Trigonal SrCaAg2P2 from first principles

The starting structure is a calculated one from the Open Quantum Materials Database.

How was it computed?
VASP relaxed the cell in r2SCAN, with PBE PAW potentials (P, Ca_sv, Sr_sv, Ag), a 520 eV cutoff, Gaussian smearing of 0.02 eV. That geometry also served for the hybrid HSE06 (VASP). A copy was also relaxed with PBEsol (Quantum ESPRESSO) and the machine-learned potential PET-OMAD-S.

Computing times, on virtual CPUs of a shared Intel Xeon server
Method | k-points | One run
r2SCAN (VASP) | 7×7×3 | not given
r2SCAN (GPAW) | 7×7×3 | not given
PBEsol (Quantum ESPRESSO) | 7×7×3 | 4 min on 1 CPU
TPSS (Quantum ESPRESSO) | 7×7×3 | 3.4 min on 2 CPUs
TASK (VASP) | 7×7×3 | not given
HSE06 (VASP) | 4×4×2 | not given
M05-2X (VASP) | 4×4×2 | not given
PET-OMAD-S | n/a | under 1 s on 1 CPU
One run is the wall time to compute the 6-atom cell from scratch, at fixed geometry with those k-points, plus any analysis of its bands, orbitals and charges, which differs between methods.

The formation energy's elemental references include orthorhombic P.

Where are the atoms?
The crystal is trigonal, P-3m1 (No. 164), with a = 4.364 Å, c = 8.026 Å. Its sites are P 2d (2/3, 1/3, 0.260); Ca 1b (0, 0, 1/2); Sr 1a (0, 0, 0); Ag 2d (1/3, 2/3, 0.267).

What is known of its stability?
At 0 K, r2SCAN finds no imaginary vibration at the zone centre.

What does the calculation predict?
Band gap (eV): r2SCAN gives 0.51, HSE06 gives 0.86, PBEsol gives 0.16
Formation energy (eV/atom): r2SCAN gives −0.869, PBEsol gives −0.789, PET-OMAD-S gives −0.786
Volume per atom (Å³): r2SCAN gives 22.06, PBEsol gives 21.29, PET-OMAD-S gives 21.28
Bulk modulus (GPa): PBEsol gives 67, PET-OMAD-S gives 62
Harmonic-mean hole mass (m_e): r2SCAN gives 0.11
Shear modulus (GPa): PBEsol gives 40, PET-OMAD-S gives 37

In r2SCAN the valence edge is mainly P p and Ag d; the conduction edge is mainly Sr d and Ag p. M05-2X typically makes a semiconductor's gap 2.1 eV too wide. The hybrid M05-2X in the program VASP disagrees on the band gap, giving 2.95 eV.